Computed properties of Zr4Ir3RhPt4Zn4 (P-43m)

Zr4Ir3RhPt4Zn4 was built from ScRhPtZn (F-43m) by replacing 75% of the Rh by Ir in an ordered pattern, then replacing Sc by Zr.

Method
The geometry is from r2SCAN (VASP, 450 eV cutoff) under symmetry constraints. Values from PBEsol (VASP), the machine-learned potential MACE-MPA-0 and SCAN+rVV10 (VASP) follow a separate relaxation.

Computing times, on virtual CPUs of a shared Intel Xeon server
Method | k-points | One run
r2SCAN (VASP) | 5×5×5 | 3 min on 6 CPUs
PBEsol (VASP) | 5×5×5 | 3.1 min on 1 CPU
SCAN+rVV10 (VASP) | 5×5×5 | 2.9 min on 12 CPUs
MACE-MPA-0 | n/a | under 1 s on 1 CPU
One run is the wall time to compute the 16-atom cell from scratch, at fixed geometry with those k-points, plus any analysis of its bands, orbitals and charges, which differs between methods.

A machine-learned potential finds that this structure, once disturbed, distorts and gains at least 84 meV per atom. SCAN+rVV10 is the meta-GGA SCAN with nonlocal correlation for dispersion forces. The density of states is a broadened average over interpolated bands, and can be 20% or more from the value at the Fermi level itself.

Properties
Property | r2SCAN | PBEsol | MACE-MPA-0 | SCAN+rVV10
Formation energy (eV/atom) | −0.806 | −0.714 | −0.718 | −0.834
Volume per atom (Å³) | 16.11 | 15.81 | 16.29 | 15.63
Density of states within 0.4 eV of E_F (states/eV per atom) | 0.53 | 0.55 | n/a | 0.50

It has no band gap in r2SCAN.

Stability
At 0 K, MACE-MPA-0 finds it unstable against strain.

Structure
data_Zr4Ir3RhPt4Zn4
_symmetry_space_group_name_H-M 'P-43m'
_symmetry_Int_Tables_number 215
_cell_length_a 6.364
_cell_length_b 6.364
_cell_length_c 6.364
_cell_angle_alpha 90
_cell_angle_beta 90
_cell_angle_gamma 90
loop_
_atom_site_label
_atom_site_fract_x
_atom_site_fract_y
_atom_site_fract_z
Zr1 0.2499 0.2499 0.2499
Zn1 0.2504 0.2504 0.7496
Ir1 0 0 0.5
Rh1 0.5 0.5 0.5
Pt1 0 0.5 0.5
Pt2 0 0 0